Tetragonal Nb5Mn4Cu from first principles

This crystal was built from Ti5Mn4Cu (P4/mmm) by replacing Ti by Nb.

We optimised the atoms and lattice with plane-wave r2SCAN in VASP, keeping the symmetry. For comparison we relaxed it with PBEsol (VASP) and the machine-learned potential MACE-MPA-0.

Computing times, on virtual CPUs of a shared Intel Xeon server
Method | k-points | One run
r2SCAN (VASP) | 10×10×2 | not given
r2SCAN (GPAW) | 10×10×2 | 3.2 min on 8 CPUs
PBEsol (VASP) | 10×10×2 | not given
MACE-MPA-0 | n/a | under 1 s on 1 CPU
One run is the wall time to compute the 10-atom cell from scratch, at fixed geometry with those k-points, plus any analysis of its bands, orbitals and charges, which differs between methods.

The properties listed below are for a state with no moment on Mn. The formation energy's elemental references include antiferromagnetic fcc Mn. The density of states is a broadened average over interpolated bands, and can be 20% or more from the value at the Fermi level itself.

Method | Formation energy (eV/atom) | Volume per atom (Å³) | Bulk modulus (GPa) | Density of states at E_F (states/eV per atom)
r2SCAN | 0.054 | 14.37 | n/a | 0.42
PBEsol | −0.083 | 14.03 | n/a | 0.48
MACE-MPA-0 | −0.073 | 14.68 | 188 | n/a

It has no band gap in r2SCAN, and the states at the Fermi level are mainly Nb d and Mn d.

At 0 K, MACE-MPA-0 finds no imaginary vibration in a supercell of 40 atoms. In r2SCAN it is unstable against its elements.

The crystal is tetragonal (P4/mmm). Its primitive cell in extended XYZ format, in Å:
10
Lattice="3.0569 0 0 0 3.0569 0 0 0 15.3772" pbc="T T T"
Nb 0 0 0
Nb 0 0 3.048
Nb 0 0 12.329
Nb 0 0 6.071
Nb 0 0 9.307
Mn 1.528 1.528 1.517
Mn 1.528 1.528 13.86
Mn 1.528 1.528 4.568
Mn 1.528 1.528 10.809
Cu 1.528 1.528 7.689